Relaxed structures: Na2ZnBr4

One point defect at a time was put into Na2ZnBr4: Na vacancy (site 2 of 2); Br vacancy (site 1 of 3). The perfect cell has 28 atoms. Its lattice was held, and the atoms relaxed.

Na2ZnBr4 (Pnma), relaxed in PBEsol (VASP):
{"group": "Pnma", "cell": {"a": 14.425, "b": 8.525, "c": 6.699}, "sites": [["Br", "4c", 0.0639, 0.25, 0.2637], ["Br", "4c", 0.092, 0.75, 0.2407], ["Br", "8d", 0.1672, 0.526, 0.7452], ["Na", "4a", 0, 0, 0], ["Na", "4c", 0.2304, 0.25, 0.5111], ["Zn", "4c", 0.0911, 0.75, 0.5959]]}

A neutral Na vacancy (site 2 of 2) in Na2ZnBr4 (Pnma), 28-atom cell, relaxed in PBEsol (VASP):
27
Lattice="0 0 -6.6993 0 -8.5254 0 -14.4249 0 0" pbc="T T T"
Na -0.086 -4.234 -6.627
Na -0.086 -0.029 -6.627
Zn -5.818 -6.394 -6.118
Br -4.711 -8.306 -5.199
Br -8.056 -6.394 -5.155
Br -4.711 -4.482 -5.199
Br -12.026 -8.304 -4.957
Br -12.026 -4.484 -4.957
Br -8.589 -2.131 -4.988
Br -1.516 -2.131 -5.02
Br -0.913 -6.394 -4.874
Zn -13.102 -6.394 -3.93
Na -7.121 -4.187 -3.417
Na -11.139 -2.131 -3.366
Na -7.121 -0.076 -3.417
Na -3.339 -6.394 -3.311
Zn -1.435 -2.131 -2.648
Br -5.897 -6.394 -1.815
Br -2.448 -4.087 -1.685
Br -9.58 -4.046 -1.665
Br -13.592 -2.131 -1.721
Br -9.58 -0.217 -1.665
Br -2.448 -0.175 -1.685
Br -13.105 -6.394 -1.553
Br -6.22 -2.131 -1.522
Zn -8.455 -2.131 -0.678
Na -10.512 -6.394 -0.06

A neutral Br vacancy (site 1 of 3) in Na2ZnBr4 (Pnma), 28-atom cell, spin-polarized, relaxed in PBEsol (VASP):
27
Lattice="0 0 -6.6993 0 -8.5254 0 -14.4249 0 0" pbc="T T T"
Na -3.961 -2.131 -6.655
Zn -5.834 -6.394 -6.023
Br -8.088 -6.394 -5.099
Br -12.044 -8.321 -5.038
Br -4.752 -8.308 -5.003
Br -0.939 -6.394 -4.951
Br -12.044 -4.467 -5.038
Br -4.752 -4.48 -5.003
Br -8.573 -2.131 -4.954
Zn -13.117 -6.394 -4.047
Na -11.155 -2.131 -3.382
Na -7.208 -4.26 -3.341
Na -7.208 -0.003 -3.341
Na -3.288 -6.394 -3.135
Zn -1.377 -2.131 -2.9
Br -13.012 -6.394 -1.669
Br -5.894 -6.394 -1.7
Br -13.529 -2.131 -1.732
Br -9.636 -4.047 -1.646
Br -2.427 -4.04 -1.588
Br -6.324 -2.131 -1.578
Br -9.636 -0.216 -1.646
Br -2.427 -0.223 -1.588
Zn -8.562 -2.131 -0.633
Na -14.39 -8.448 -0.129
Na -10.482 -6.394 -0.055
Na -14.39 -4.34 -0.129
